Relaxed structures: SbH4Br

In SbH4Br, a fraction x of the Br atoms was replaced by I. Every composition used one cell of 12 atoms with 2 of these sites, and the atoms and the lattice relaxed.

SbH4Br (P4/nmm), relaxed in rev-vdW-DF2 (VASP):
{"group": "P4/nmm", "origin": 2, "cell": {"a": 6.248, "c": 4.604}, "sites": [["Br", "2c", 0.25, 0.25, 0.3755], ["H", "8i", 0.0309, 0.75, 0.2228], ["Sb", "2a", 0.25, 0.75, 0]]}

SbH4Br (P4/nmm), relaxed in vdW-DF3-opt1 (Quantum ESPRESSO):
{"group": "P4/nmm", "origin": 2, "cell": {"a": 6.185, "c": 4.552}, "sites": [["Br", "2c", 0.25, 0.25, 0.3794], ["H", "8i", 0.0294, 0.75, 0.2246], ["Sb", "2a", 0.25, 0.75, 0]]}

SbH4Br (P4/nmm), relaxed in vdW-DF3-opt2 (Quantum ESPRESSO):
{"group": "P4/nmm", "origin": 2, "cell": {"a": 6.213, "c": 4.569}, "sites": [["Br", "2c", 0.25, 0.25, 0.3784], ["H", "8i", 0.0309, 0.75, 0.2232], ["Sb", "2a", 0.25, 0.75, 0]]}

SbH4Br (P4/nmm), relaxed in vdW-DF-C09 (SIESTA):
{"group": "P4/nmm", "origin": 2, "cell": {"a": 6.166, "c": 4.52}, "sites": [["Br", "2c", 0.25, 0.25, 0.3767], ["H", "8i", 0.0271, 0.75, 0.2295], ["Sb", "2a", 0.25, 0.75, 0]]}

Sb2H8IBr (P4mm), relaxed in rev-vdW-DF2 (VASP):
{"group": "P4mm", "cell": {"a": 6.39, "c": 4.755}, "sites": [["Br", "1a", 0, 0, 0.3822], ["H", "4e", 0, 0.2847, 0.7847], ["H", "4f", 0.2146, 0.5, 0.2163], ["I", "1b", 0.5, 0.5, 0.6152], ["Sb", "2c", 0, 0.5, 0.9993]]}

Sb2H8IBr (P4mm), relaxed in r2SCAN+D3(BJ) (VASP):
{"group": "P4mm", "cell": {"a": 6.344, "c": 4.824}, "sites": [["Br", "1a", 0, 0, 0.3712], ["H", "4e", 0, 0.2863, 0.7925], ["H", "4f", 0.2133, 0.5, 0.21], ["I", "1b", 0.5, 0.5, 0.6184], ["Sb", "2c", 0, 0.5, 0.0003]]}

Sb2H8IBr (P4mm), relaxed in vdW-DF3-opt1 (Quantum ESPRESSO):
{"group": "P4mm", "cell": {"a": 6.323, "c": 4.706}, "sites": [["Br", "1a", 0, 0, 0.3881], ["H", "4e", 0, 0.2831, 0.7828], ["H", "4f", 0.2159, 0.5, 0.2175], ["I", "1b", 0.5, 0.5, 0.6131], ["Sb", "2c", 0, 0.5, 0.9988]]}

Sb2H8IBr (P4mm), relaxed in vdW-DF3-opt2 (Quantum ESPRESSO):
{"group": "P4mm", "cell": {"a": 6.347, "c": 4.722}, "sites": [["Br", "1a", 0, 0, 0.3857], ["H", "4e", 0, 0.2844, 0.7843], ["H", "4f", 0.2147, 0.5, 0.2165], ["I", "1b", 0.5, 0.5, 0.6133], ["Sb", "2c", 0, 0.5, 0.999]]}

Sb2H8IBr (P4mm), relaxed in vdW-DF-C09 (SIESTA):
{"group": "P4mm", "cell": {"a": 6.323, "c": 4.646}, "sites": [["Br", "1a", 0, 0, 0.3856], ["H", "4e", 0, 0.2811, 0.7766], ["H", "4f", 0.2174, 0.5, 0.2238], ["I", "1b", 0.5, 0.5, 0.6153], ["Sb", "2c", 0, 0.5, 0.9987]]}

SbH4I (P4/nmm), relaxed in rev-vdW-DF2 (VASP):
{"group": "P4/nmm", "origin": 2, "cell": {"a": 6.505, "c": 4.882}, "sites": [["H", "8i", 0.0384, 0.75, 0.2104], ["I", "2c", 0.25, 0.25, 0.3897], ["Sb", "2a", 0.25, 0.75, 0]]}

SbH4I (P4/nmm), relaxed in r2SCAN+D3(BJ) (VASP):
{"group": "P4/nmm", "origin": 2, "cell": {"a": 6.468, "c": 4.961}, "sites": [["H", "8i", 0.04, 0.75, 0.2028], ["I", "2c", 0.25, 0.25, 0.3843], ["Sb", "2a", 0.25, 0.75, 0]]}

SbH4I (P4/nmm), relaxed in vdW-DF3-opt1 (Quantum ESPRESSO):
{"group": "P4/nmm", "origin": 2, "cell": {"a": 6.432, "c": 4.84}, "sites": [["H", "8i", 0.0369, 0.75, 0.2116], ["I", "2c", 0.25, 0.25, 0.3927], ["Sb", "2a", 0.25, 0.75, 0]]}

SbH4I (P4/nmm), relaxed in vdW-DF3-opt2 (Quantum ESPRESSO):
{"group": "P4/nmm", "origin": 2, "cell": {"a": 6.457, "c": 4.852}, "sites": [["H", "8i", 0.0381, 0.75, 0.2106], ["I", "2c", 0.25, 0.25, 0.3919], ["Sb", "2a", 0.25, 0.75, 0]]}

SbH4I (P4/nmm), relaxed in vdW-DF-C09 (SIESTA):
{"group": "P4/nmm", "origin": 2, "cell": {"a": 6.432, "c": 4.777}, "sites": [["H", "8i", 0.0352, 0.75, 0.2179], ["I", "2c", 0.25, 0.25, 0.3902], ["Sb", "2a", 0.25, 0.75, 0]]}
